Orthorhombic Nb4Ga3Al from first principles

This crystal was modelled from Zr4Ga3Al (Pmm2) by replacing Zr by Nb.

Our DFT code relaxed the cell in r2SCAN, with our DFT code's soft PAW datasets, plane waves to 500 eV, Gaussian smearing of 0.1 eV. A copy was also relaxed with PBEsol (our DFT code) and the machine-learned potential PET-OMat-S.

Computing times, on virtual CPUs of a shared AMD EPYC server
Method | k-points | One run
r2SCAN (our DFT code) | 9×9×4 | 63 s on 1 CPU
PBEsol (our DFT code) | 9×9×4 | 56 s on 1 CPU
MS-B86bl (VASP) | 9×9×4 | not given
r2SCAN+SOC (our DFT code) | 9×9×4 | 83 s on 2 CPUs
PET-OMat-S | n/a | under 1 s on 1 CPU
One run is the wall time to compute the 8-atom cell from scratch, at fixed geometry with those k-points, plus any analysis of its bands, orbitals and charges, which differs between methods.

The density of states is a broadened average over interpolated bands, and can be 20% or more from the value at the Fermi level itself.

Orthorhombic, Pmm2 (No. 25), with a = 3.518 Å, b = 3.773 Å, c = 9.970 Å
Al 1d (1/2, 1/2, 0.068)
Ga 1a (0, 0, 0.723), 1c (1/2, 0, 0.224), 1b (0, 1/2, 0.567)
Nb 1a (0, 0, 0.988), 1c (1/2, 0, 0.489), 1b (0, 1/2, 0.302), 1d (1/2, 1/2, 0.801)

Property | r2SCAN | PBEsol | PET-OMat-S
Formation energy (eV/atom) | −0.400 | −0.352 | −0.310
Volume per atom (Å³) | 16.54 | 16.25 | 16.85
Bulk modulus (GPa) | 164 | 166 | 145
Density of states at E_F (states/eV per atom) | 0.26 | 0.27 | n/a
Shear modulus (GPa) | 79 | 81 | 68
Debye temperature from elasticity (K) | 419 | 422 | 391
Highest phonon at Γ (cm⁻¹) | n/a | 421 | 405

It has no band gap in r2SCAN, and the states at the Fermi level are mainly Nb d. Local-orbital PBEsol in the program CP2K has no result, as it failed a test of convergence.

At 0 K, PBEsol finds no imaginary vibration at the zone centre.